Relaxed structures: In2AsPS6

The As and P atoms of In2AsPS6 were arranged in different patterns on the sites that they share. All patterns used one cell of 20 atoms with 4 of these sites, and the atoms and the lattice relaxed.

In2AsPS6 (Imm2), relaxed in PBEsol (VASP):
{"group": "Imm2", "cell": {"a": 6.836, "b": 7.509, "c": 9.063}, "sites": [["As", "2a", 0, 0, 0.3331], ["In", "4d", 0, 0.2623, 0.9904], ["P", "2a", 0, 0, 0.6688], ["S", "4c", 0.239, 0.5, 0.7083], ["S", "4c", 0.2438, 0, 0.7886], ["S", "4d", 0, 0.2132, 0.5118]]}

In2AsPS6 (Imm2), relaxed in optPBE-vdW (VASP):
{"group": "Imm2", "cell": {"a": 7.107, "b": 7.948, "c": 9.293}, "sites": [["As", "2a", 0, 0, 0.334], ["In", "4d", 0, 0.259, 0.9909], ["P", "2a", 0, 0, 0.6678], ["S", "4c", 0.237, 0, 0.7842], ["S", "4c", 0.2463, 0.5, 0.7119], ["S", "4d", 0, 0.2037, 0.512]]}

In2AsPS6 (Pmmn), relaxed in PBEsol (VASP):
{"group": "Pmmn", "origin": 2, "cell": {"a": 6.83, "b": 7.501, "c": 9.052}, "sites": [["As", "2a", 0.25, 0.25, 0.92], ["In", "4e", 0.25, 0.5118, 0.2552], ["P", "2a", 0.25, 0.25, 0.5838], ["S", "4e", 0.25, 0.0367, 0.7408], ["S", "4f", 0.0057, 0.25, 0.4641], ["S", "4f", 0.01, 0.75, 0.9538]]}

In2AsPS6 (Pmmn), relaxed in r2SCAN (VASP):
{"group": "Pmmn", "origin": 2, "cell": {"a": 7.079, "b": 7.855, "c": 9.147}, "sites": [["As", "2a", 0.25, 0.25, 0.9189], ["In", "4e", 0.25, 0.5047, 0.2566], ["P", "2a", 0.25, 0.25, 0.5853], ["S", "4e", 0.25, 0.0478, 0.7413], ["S", "4f", 0.0014, 0.25, 0.0432], ["S", "4f", 0.0159, 0.25, 0.4671]]}

In2AsPS6 (Pmmn), relaxed in optPBE-vdW (VASP):
{"group": "Pmmn", "origin": 2, "cell": {"a": 7.104, "b": 7.939, "c": 9.288}, "sites": [["As", "2a", 0.25, 0.25, 0.9192], ["In", "4e", 0.25, 0.5088, 0.2567], ["P", "2a", 0.25, 0.25, 0.5851], ["S", "4e", 0.25, 0.0461, 0.7405], ["S", "4f", 0.0033, 0.75, 0.958], ["S", "4f", 0.0129, 0.25, 0.4686]]}

In2AsPS6 (Pmmm), relaxed in PBEsol (VASP):
{"group": "Pmmm", "cell": {"a": 6.831, "b": 7.51, "c": 9.052}, "sites": [["As", "2q", 0, 0, 0.3284], ["In", "2m", 0, 0.2633, 0], ["In", "2p", 0.5, 0.2402, 0.5], ["P", "2t", 0.5, 0.5, 0.1637], ["S", "2n", 0, 0.2214, 0.5], ["S", "2o", 0.5, 0.2937, 0], ["S", "4w", 0.2601, 0, 0.2023], ["S", "4x", 0.2557, 0.5, 0.2831]]}

In2AsPS6 (Pmmm), relaxed in r2SCAN (VASP):
{"group": "Pmmm", "cell": {"a": 7.077, "b": 7.863, "c": 9.151}, "sites": [["As", "2q", 0, 0, 0.3296], ["In", "2m", 0, 0.2568, 0], ["In", "2p", 0.5, 0.2478, 0.5], ["P", "2t", 0.5, 0.5, 0.1624], ["S", "2n", 0, 0.2096, 0.5], ["S", "2o", 0.5, 0.3042, 0], ["S", "4w", 0.2487, 0, 0.2053], ["S", "4x", 0.2658, 0.5, 0.28]]}

In2AsPS6 (Pmmm), relaxed in optPBE-vdW (VASP):
{"group": "Pmmm", "cell": {"a": 7.103, "b": 7.95, "c": 9.288}, "sites": [["As", "2q", 0, 0, 0.3291], ["In", "2m", 0, 0.2606, 0], ["In", "2p", 0.5, 0.2439, 0.5], ["P", "2t", 0.5, 0.5, 0.1623], ["S", "2n", 0, 0.212, 0.5], ["S", "2o", 0.5, 0.3031, 0], ["S", "4w", 0.2533, 0, 0.2062], ["S", "4x", 0.2628, 0.5, 0.2782]]}
